Trigonal Ti3S2SeTe3 from first principles

This crystal was built from Hf3S2SeTe3 (R3; itself made from HfSTe by substitution) by replacing Hf by Ti.

VASP relaxed the cell in r2SCAN+D3(BJ), with PBE PAW potentials (S, Ti_sv, Se, Te), a 450 eV cutoff, Gaussian smearing of 0.1 eV. That geometry also served for the hybrid HSE06+D3(BJ) (VASP) and LDA (GPAW). A copy was also relaxed with rev-vdW-DF2 (VASP).

Computing times, on virtual CPUs of a shared Intel Xeon server
Method | k-points | One run
r2SCAN+D3(BJ) (VASP) | 6×6×6 | not given
rev-vdW-DF2 (VASP) | 6×6×6 | not given
LDA (GPAW) | 6×6×6 | 4.5 min on 2 CPUs
HSE06+D3(BJ) (VASP) | 6×6×6 | not given
HSEsol (VASP) | 3×3×3 | not given
One run is the wall time to compute the 9-atom cell from scratch, at fixed geometry with those k-points, plus any analysis of its bands, orbitals and charges, which differs between methods. HSE06+D3(BJ) (VASP) takes its exact exchange from every second k-point along each axis.

The formation energy's elemental references include the S8 molecule. Optical values are for the mean permittivity over polarisations, from direct transitions, broadened by 0.1 eV or more, and lack excitons, local fields and phonons. They have a k-mesh of their own (8×8×8), which can leave them a few per cent off. Free electrons have Gaussian fillings of 0.2 eV here, and an assumed damping of 0.1 eV. In tests on known metals, the reflectance of orange or red light was typically 5 points off, but up to 30 in coloured ones such as copper and gold. In tests on known crystals, the index and extinction at 193 nm were typically 0.1 off, and at times 0.6. HSE06+D3(BJ) tends to make a metal's bands too wide and its moments too large, so a GGA is often nearer to measurement. The density of states is a broadened average over interpolated bands, and can be 20% or more from the value at the Fermi level itself.

Property | r2SCAN+D3(BJ) | HSE06+D3(BJ) | rev-vdW-DF2 | LDA
Formation energy (eV/atom) | −1.172 | n/a | −1.058 | n/a
Volume per atom (Å³) | 23.65 | n/a | 23.36 | n/a
Reflectance at 589 nm (%) | 35.6 | n/a | 44.3 | n/a
Refractive index at 589 nm | 2.98 | n/a | 2.88 | n/a
Extinction coefficient at 193 nm | 1.43 | n/a | 1.39 | n/a
Density of states at E_F (states/eV per atom) | 0.38 | 0.23 | 0.49 | 0.47

It has no band gap in r2SCAN+D3(BJ), and the states at the Fermi level are mainly Ti d. It has none in HSE06+D3(BJ) either.

{"space_group": "R3 (No. 146, hexagonal axes)", "abc_angstrom": [6.245, 6.245, 18.907], "angles": [90, 90, 120], "sites": [["S", "3a", 0, 0, 0.2582], ["S", "3a", 0, 0, 0.9251], ["Se", "3a", 0, 0, 0.5836], ["Te", "9b", 0.3361, 0.0039, 0.0877], ["Ti", "9b", 0.333, 0.327, 0.3234]]}